Relaxed structures: TiMoS2Te2

The amount of Nb in TiMoS2Te2 was varied, by putting it in place of one Mo atom in cells of 54 and 24 atoms. In each cell the atoms and the lattice relaxed.

TiMoS2Te2 (P-6m2), spin-polarized, relaxed in PBE+D3(BJ) (VASP):
{"group": "P-6m2", "cell": {"a": 3.401, "c": 12.415}, "sites": [["Mo", "1e", "2/3", "1/3", 0], ["S", "2i", "2/3", "1/3", 0.3816], ["Te", "2h", "1/3", "2/3", 0.1499], ["Ti", "1d", "1/3", "2/3", 0.5]]}

Nb substituting for Mo in TiMoS2Te2 (P-6m2), 11.1% Nb, spin-polarized, relaxed in PBE+D3(BJ) (VASP):
{"group": "P-6m2", "cell": {"a": 10.204, "c": 12.447}, "sites": [["Mo", "1c", "1/3", "2/3", 0], ["Mo", "1e", "2/3", "1/3", 0], ["Mo", "6l", 0.3341, 0.0006, 0], ["Nb", "1a", 0, 0, 0], ["S", "2g", 0, 0, 0.3816], ["S", "2h", "1/3", "2/3", 0.3817], ["S", "2i", "2/3", "1/3", 0.3818], ["S", "12o", 0.0002, 0.3335, 0.3819], ["Te", "6n", 0.222, 0.444, 0.1494], ["Te", "6n", 0.2255, 0.1127, 0.1523], ["Te", "6n", 0.5556, 0.1111, 0.1501], ["Ti", "3k", 0.2218, 0.1109, 0.5], ["Ti", "3k", 0.2222, 0.4445, 0.5], ["Ti", "3k", 0.5555, 0.1111, 0.5]]}

Nb substituting for Mo in TiMoS2Te2 (P-6m2), 25% Nb, spin-polarized, relaxed in PBE+D3(BJ) (VASP):
{"group": "P-6m2", "cell": {"a": 6.805, "c": 12.493}, "sites": [["Mo", "3j", 0.5036, 0.0072, 0], ["Nb", "1a", 0, 0, 0], ["S", "2g", 0, 0, 0.3821], ["S", "6n", 0.0004, 0.5002, 0.3824], ["Te", "2h", "1/3", "2/3", 0.1459], ["Te", "6n", 0.3368, 0.1684, 0.1531], ["Ti", "1d", "1/3", "2/3", 0.5], ["Ti", "3k", 0.3327, 0.1664, 0.5]]}
